Relaxed structures: W2MoCrN4

In W2MoCrN4, one N atom in 16 (next to 3 Cr and 3 W) was replaced by O, P or S. All runs used one cell of 32 atoms, in which the atoms and the lattice relaxed.

W2MoCrN4 (P-3m1), relaxed in PBEsol (VASP) (doubtful):
{"group": "P-3m1", "cell": {"a": 2.823, "c": 11.032}, "sites": [["Cr", "1b", 0, 0, 0.5], ["Mo", "1a", 0, 0, 0], ["N", "2d", "1/3", "2/3", 0.1353], ["N", "2d", "1/3", "2/3", 0.3829], ["W", "2c", 0, 0, 0.2594]]}

O substituting for N (next to 3 Cr and 3 W) in W2MoCrN4 (P-3m1), 1 in 16, relaxed in PBEsol (VASP) (doubtful):
{"group": "P3m1", "cell": {"a": 5.646, "c": 11.082}, "sites": [["Cr", "1b", "1/3", "2/3", 0.5019], ["Cr", "3d", 0.3582, 0.1791, 0.506], ["Mo", "1b", "1/3", "2/3", 0.9982], ["Mo", "3d", 0.3337, 0.1669, 0.0004], ["N", "1a", 0, 0, 0.1346], ["N", "1c", "2/3", "1/3", 0.6175], ["N", "1c", "2/3", "1/3", 0.8644], ["N", "3d", 0.1659, 0.3317, 0.6152], ["N", "3d", 0.1669, 0.3338, 0.8656], ["N", "3d", 0.5005, 0.001, 0.134], ["N", "3d", 0.5012, 0.0024, 0.3814], ["O", "1a", 0, 0, 0.3786], ["W", "1b", "1/3", "2/3", 0.2593], ["W", "1b", "1/3", "2/3", 0.7403], ["W", "3d", 0.332, 0.166, 0.742], ["W", "3d", 0.3376, 0.1688, 0.2571]]}

P substituting for N (next to 3 Cr and 3 W) in W2MoCrN4 (P-3m1), 1 in 16, spin-polarized, relaxed in PBEsol (VASP) (doubtful):
{"group": "P3m1", "cell": {"a": 5.708, "c": 11.149}, "sites": [["Cr", "1b", "1/3", "2/3", 0.5056], ["Cr", "3d", 0.3805, 0.1902, 0.5031], ["Mo", "1b", "1/3", "2/3", 0.0012], ["Mo", "3d", 0.3336, 0.1668, 0.9986], ["N", "1a", 0, 0, 0.1316], ["N", "1c", "2/3", "1/3", 0.6273], ["N", "1c", "2/3", "1/3", 0.8654], ["N", "3d", 0.006, 0.503, 0.1298], ["N", "3d", 0.1658, 0.3317, 0.8649], ["N", "3d", 0.169, 0.3381, 0.6209], ["N", "3d", 0.504, 0.0081, 0.3761], ["P", "1a", 0, 0, 0.4012], ["W", "1b", "1/3", "2/3", 0.2585], ["W", "1b", "1/3", "2/3", 0.7452], ["W", "3d", 0.3309, 0.1654, 0.7429], ["W", "3d", 0.3404, 0.1702, 0.2516]]}

S substituting for N (next to 3 Cr and 3 W) in W2MoCrN4 (P-3m1), 1 in 16, relaxed in PBEsol (VASP) (doubtful):
{"group": "P3m1", "cell": {"a": 5.696, "c": 11.128}, "sites": [["Cr", "1b", "1/3", "2/3", 0.5042], ["Cr", "3d", 0.3781, 0.1891, 0.5024], ["Mo", "1b", "1/3", "2/3", 0.0005], ["Mo", "3d", 0.3326, 0.1663, 0.9983], ["N", "1a", 0, 0, 0.133], ["N", "1c", "2/3", "1/3", 0.6257], ["N", "1c", "2/3", "1/3", 0.8654], ["N", "3d", 0.0044, 0.5022, 0.1301], ["N", "3d", 0.1659, 0.3318, 0.8649], ["N", "3d", 0.1696, 0.3392, 0.6201], ["N", "3d", 0.5029, 0.0057, 0.3777], ["S", "1a", 0, 0, 0.4037], ["W", "1b", "1/3", "2/3", 0.259], ["W", "1b", "1/3", "2/3", 0.7439], ["W", "3d", 0.3315, 0.1657, 0.7422], ["W", "3d", 0.34, 0.17, 0.2526]]}
